Relaxed structures: Hf5ZrCo4

In Hf5ZrCo4, one Co atom in 16 (14-fold site) was replaced by Mn or Ni. All runs used one cell of 40 atoms, in which the atoms and the lattice relaxed.

Hf5ZrCo4 (P4/mmm), spin-polarized, relaxed in PBEsol:
{"group": "P4/mmm", "cell": {"a": 3.139, "c": 16.626}, "sites": [["Co", "2h", 0.5, 0.5, 0.0931], ["Co", "2h", 0.5, 0.5, 0.2761], ["Hf", "1a", 0, 0, 0], ["Hf", "2g", 0, 0, 0.1859], ["Hf", "2g", 0, 0, 0.3704], ["Zr", "1d", 0.5, 0.5, 0.5]]}

Mn substituting for Co (14-fold site) in Hf5ZrCo4 (P4/mmm), 1 in 16, spin-polarized, relaxed in PBEsol:
{"group": "I4mm", "cell": {"a": 6.277, "c": 33.191}, "sites": [["Co", "2a", 0, 0, 0.1128], ["Co", "2a", 0, 0, 0.2033], ["Co", "2a", 0, 0, 0.3881], ["Co", "2a", 0, 0, 0.6116], ["Co", "2a", 0, 0, 0.703], ["Co", "2a", 0, 0, 0.7965], ["Co", "2a", 0, 0, 0.8886], ["Co", "4b", 0, 0.5, 0.1121], ["Co", "4b", 0, 0.5, 0.2031], ["Co", "4b", 0, 0.5, 0.2965], ["Co", "4b", 0, 0.5, 0.3884], ["Hf", "8c", 0.2495, 0.2495, 0.3428], ["Hf", "8c", 0.2497, 0.2497, 0.2499], ["Hf", "8c", 0.2497, 0.2497, 0.6572], ["Hf", "8c", 0.2499, 0.2499, 0.9352], ["Hf", "8c", 0.25, 0.25, 0.0649], ["Mn", "2a", 0, 0, 0.2961], ["Zr", "2a", 0, 0, 0.4999], ["Zr", "2a", 0, 0, 0], ["Zr", "4b", 0, 0.5, 0.0001]]}

Ni substituting for Co (14-fold site) in Hf5ZrCo4 (P4/mmm), 1 in 16, spin-polarized, relaxed in PBEsol:
{"group": "I4mm", "cell": {"a": 6.281, "c": 33.238}, "sites": [["Co", "2a", 0, 0, 0.1116], ["Co", "2a", 0, 0, 0.2031], ["Co", "2a", 0, 0, 0.3885], ["Co", "2a", 0, 0, 0.6121], ["Co", "2a", 0, 0, 0.7035], ["Co", "2a", 0, 0, 0.7965], ["Co", "2a", 0, 0, 0.888], ["Co", "4b", 0, 0.5, 0.112], ["Co", "4b", 0, 0.5, 0.2034], ["Co", "4b", 0, 0.5, 0.2965], ["Co", "4b", 0, 0.5, 0.388], ["Hf", "8c", 0.2494, 0.2494, 0.843], ["Hf", "8c", 0.2496, 0.2496, 0.7499], ["Hf", "8c", 0.2498, 0.2498, 0.1571], ["Hf", "8c", 0.2499, 0.2499, 0.4352], ["Hf", "8c", 0.2499, 0.2499, 0.5648], ["Ni", "2a", 0, 0, 0.2972], ["Zr", "2a", 0, 0, 0.0001], ["Zr", "2a", 0, 0, 0.5], ["Zr", "4b", 0, 0.5, 0.5]]}
